Relaxed structures: ZrNb2CN2

In ZrNb2CN2, one Zr atom in 4 was replaced by Hf, Ta or Pb. All runs used one cell of 24 atoms, in which the atoms and the lattice relaxed.

ZrNb2CN2 (P-3m1), relaxed in r2SCAN+rVV10:
{"group": "P-3m1", "cell": {"a": 3.172, "c": 7.777}, "sites": [["C", "1b", 0, 0, 0.5], ["N", "2d", "1/3", "2/3", 0.8304], ["Nb", "2d", "1/3", "2/3", 0.3425], ["Zr", "1a", 0, 0, 0]]}

ZrNb2CN2 (P-3m1), relaxed in HSE06:
{"group": "P-3m1", "cell": {"a": 3.156, "c": 7.751}, "sites": [["C", "1b", 0, 0, 0.5], ["N", "2d", "1/3", "2/3", 0.8302], ["Nb", "2d", "1/3", "2/3", 0.3426], ["Zr", "1a", 0, 0, 0]]}

ZrNb2CN2 (P-3m1), relaxed in HSE03+SOC:
{"group": "P-3m1", "cell": {"a": 3.158, "c": 7.754}, "sites": [["C", "1b", 0, 0, 0.5], ["N", "2d", "1/3", "2/3", 0.1699], ["Nb", "2d", "1/3", "2/3", 0.6575], ["Zr", "1a", 0, 0, 0]]}

Hf substituting for Zr in ZrNb2CN2 (P-3m1), 1 in 4, relaxed in r2SCAN:
{"group": "P-3m1", "cell": {"a": 6.353, "c": 7.78}, "sites": [["C", "1b", 0, 0, 0.5], ["C", "3f", 0, 0.5, 0.5], ["Hf", "1a", 0, 0, 0], ["N", "2d", "1/3", "2/3", 0.8311], ["N", "6i", 0.1635, 0.327, 0.1674], ["Nb", "2d", "1/3", "2/3", 0.3396], ["Nb", "6i", 0.1682, 0.3364, 0.6562], ["Zr", "3e", 0, 0.5, 0]]}

Hf substituting for Zr in ZrNb2CN2 (P-3m1), 1 in 4, relaxed in PBEsol:
{"group": "P-3m1", "cell": {"a": 6.301, "c": 7.733}, "sites": [["C", "1b", 0, 0, 0.5], ["C", "3f", 0, 0.5, 0.5], ["Hf", "1a", 0, 0, 0], ["N", "2d", "1/3", "2/3", 0.8294], ["N", "6i", 0.1642, 0.3284, 0.1691], ["Nb", "2d", "1/3", "2/3", 0.3389], ["Nb", "6i", 0.1676, 0.3352, 0.6585], ["Zr", "3e", 0, 0.5, 0]]}

Hf substituting for Zr in ZrNb2CN2 (P-3m1), 1 in 4, relaxed in r2SCAN+rVV10:
{"group": "P-3m1", "cell": {"a": 6.341, "c": 7.765}, "sites": [["C", "1b", 0, 0, 0.5], ["C", "3f", 0, 0.5, 0.5], ["Hf", "1a", 0, 0, 0], ["N", "2d", "1/3", "2/3", 0.831], ["N", "6i", 0.1635, 0.327, 0.1675], ["Nb", "2d", "1/3", "2/3", 0.3391], ["Nb", "6i", 0.1682, 0.3363, 0.6565], ["Zr", "3e", 0, 0.5, 0]]}

Hf substituting for Zr in ZrNb2CN2 (P-3m1), 1 in 4, relaxed in HSE06:
{"group": "P-3m1", "cell": {"a": 6.312, "c": 7.742}, "sites": [["C", "1b", 0, 0, 0.5], ["C", "3f", 0, 0.5, 0.5], ["Hf", "1a", 0, 0, 0], ["N", "2d", "1/3", "2/3", 0.8317], ["N", "6i", 0.1637, 0.3274, 0.1684], ["Nb", "2d", "1/3", "2/3", 0.3389], ["Nb", "6i", 0.1692, 0.3384, 0.656], ["Zr", "3e", 0, 0.5, 0]]}

Hf substituting for Zr in ZrNb2CN2 (P-3m1), 1 in 4, relaxed in HSE03+SOC:
{"group": "P-3m1", "cell": {"a": 6.315, "c": 7.745}, "sites": [["C", "1b", 0, 0, 0.5], ["C", "3f", 0, 0.5, 0.5], ["Hf", "1a", 0, 0, 0], ["N", "2d", "1/3", "2/3", 0.831], ["N", "6i", 0.1638, 0.3277, 0.1683], ["Nb", "2d", "1/3", "2/3", 0.3392], ["Nb", "6i", 0.1686, 0.3371, 0.6564], ["Zr", "3e", 0, 0.5, 0]]}

Ta substituting for Zr in ZrNb2CN2 (P-3m1), 1 in 4, relaxed in r2SCAN:
{"group": "P-3m1", "cell": {"a": 6.335, "c": 7.767}, "sites": [["C", "1b", 0, 0, 0.5], ["C", "3f", 0, 0.5, 0.5], ["N", "2d", "1/3", "2/3", 0.8308], ["N", "6i", 0.1633, 0.3266, 0.1657], ["Nb", "2d", "1/3", "2/3", 0.3469], ["Nb", "6i", 0.1652, 0.3304, 0.6596], ["Ta", "1a", 0, 0, 0], ["Zr", "3e", 0, 0.5, 0]]}

Ta substituting for Zr in ZrNb2CN2 (P-3m1), 1 in 4, relaxed in PBEsol:
{"group": "P-3m1", "cell": {"a": 6.285, "c": 7.715}, "sites": [["C", "1b", 0, 0, 0.5], ["C", "3f", 0, 0.5, 0.5], ["N", "2d", "1/3", "2/3", 0.8296], ["N", "6i", 0.163, 0.3261, 0.1675], ["Nb", "2d", "1/3", "2/3", 0.342], ["Nb", "6i", 0.1663, 0.3326, 0.6607], ["Ta", "1a", 0, 0, 0], ["Zr", "3e", 0, 0.5, 0]]}

Ta substituting for Zr in ZrNb2CN2 (P-3m1), 1 in 4, relaxed in r2SCAN+rVV10:
{"group": "P-3m1", "cell": {"a": 6.323, "c": 7.753}, "sites": [["C", "1b", 0, 0, 0.5], ["C", "3f", 0, 0.5, 0.5], ["N", "2d", "1/3", "2/3", 0.8306], ["N", "6i", 0.1634, 0.3268, 0.1659], ["Nb", "2d", "1/3", "2/3", 0.346], ["Nb", "6i", 0.1652, 0.3304, 0.6599], ["Ta", "1a", 0, 0, 0], ["Zr", "3e", 0, 0.5, 0]]}

Ta substituting for Zr in ZrNb2CN2 (P-3m1), 1 in 4, relaxed in HSE06:
{"group": "P-3m1", "cell": {"a": 6.296, "c": 7.722}, "sites": [["C", "1b", 0, 0, 0.5], ["C", "3f", 0, 0.5, 0.5], ["N", "2d", "1/3", "2/3", 0.8293], ["N", "6i", 0.1658, 0.3317, 0.1662], ["Nb", "2d", "1/3", "2/3", 0.3513], ["Nb", "6i", 0.1628, 0.3256, 0.6618], ["Ta", "1a", 0, 0, 0], ["Zr", "3e", 0, 0.5, 0]]}

Ta substituting for Zr in ZrNb2CN2 (P-3m1), 1 in 4, relaxed in HSE03+SOC:
{"group": "P-3m1", "cell": {"a": 6.297, "c": 7.73}, "sites": [["C", "1b", 0, 0, 0.5], ["C", "3f", 0, 0.5, 0.5], ["N", "2d", "1/3", "2/3", 0.8298], ["N", "6i", 0.1649, 0.3297, 0.1665], ["Nb", "2d", "1/3", "2/3", 0.3486], ["Nb", "6i", 0.1642, 0.3284, 0.6609], ["Ta", "1a", 0, 0, 0], ["Zr", "3e", 0, 0.5, 0]]}

Pb substituting for Zr in ZrNb2CN2 (P-3m1), 1 in 4, relaxed in r2SCAN:
{"group": "P-3m1", "cell": {"a": 6.449, "c": 7.832}, "sites": [["C", "1b", 0, 0, 0.5], ["C", "3f", 0, 0.5, 0.5], ["N", "2d", "1/3", "2/3", 0.8332], ["N", "6i", 0.1791, 0.3583, 0.1776], ["Nb", "2d", "1/3", "2/3", 0.3537], ["Nb", "6i", 0.1708, 0.3417, 0.653], ["Pb", "1a", 0, 0, 0], ["Zr", "3e", 0, 0.5, 0]]}

Pb substituting for Zr in ZrNb2CN2 (P-3m1), 1 in 4, relaxed in PBEsol:
{"group": "P-3m1", "cell": {"a": 6.388, "c": 7.796}, "sites": [["C", "1b", 0, 0, 0.5], ["C", "3f", 0, 0.5, 0.5], ["N", "2d", "1/3", "2/3", 0.8312], ["N", "6i", 0.1781, 0.3563, 0.18], ["Nb", "2d", "1/3", "2/3", 0.354], ["Nb", "6i", 0.1703, 0.3407, 0.6557], ["Pb", "1a", 0, 0, 0], ["Zr", "3e", 0, 0.5, 0]]}

Pb substituting for Zr in ZrNb2CN2 (P-3m1), 1 in 4, relaxed in r2SCAN+rVV10:
{"group": "P-3m1", "cell": {"a": 6.434, "c": 7.82}, "sites": [["C", "1b", 0, 0, 0.5], ["C", "3f", 0, 0.5, 0.5], ["N", "2d", "1/3", "2/3", 0.833], ["N", "6i", 0.1788, 0.3577, 0.1779], ["Nb", "2d", "1/3", "2/3", 0.354], ["Nb", "6i", 0.1706, 0.3412, 0.6537], ["Pb", "1a", 0, 0, 0], ["Zr", "3e", 0, 0.5, 0]]}

Pb substituting for Zr in ZrNb2CN2 (P-3m1), 1 in 4, relaxed in HSE06:
{"group": "P-3m1", "cell": {"a": 6.408, "c": 7.791}, "sites": [["C", "1b", 0, 0, 0.5], ["C", "3f", 0, 0.5, 0.5], ["N", "2d", "1/3", "2/3", 0.8332], ["N", "6i", 0.1791, 0.3582, 0.178], ["Nb", "2d", "1/3", "2/3", 0.3543], ["Nb", "6i", 0.1713, 0.3425, 0.6535], ["Pb", "1a", 0, 0, 0], ["Zr", "3e", 0, 0.5, 0]]}

Pb substituting for Zr in ZrNb2CN2 (P-3m1), 1 in 4, relaxed in HSE03+SOC:
{"group": "P-3m1", "cell": {"a": 6.408, "c": 7.798}, "sites": [["C", "1b", 0, 0, 0.5], ["C", "3f", 0, 0.5, 0.5], ["N", "2d", "1/3", "2/3", 0.8326], ["N", "6i", 0.179, 0.3579, 0.1783], ["Nb", "2d", "1/3", "2/3", 0.3545], ["Nb", "6i", 0.1708, 0.3417, 0.6538], ["Pb", "1a", 0, 0, 0], ["Zr", "3e", 0, 0.5, 0]]}
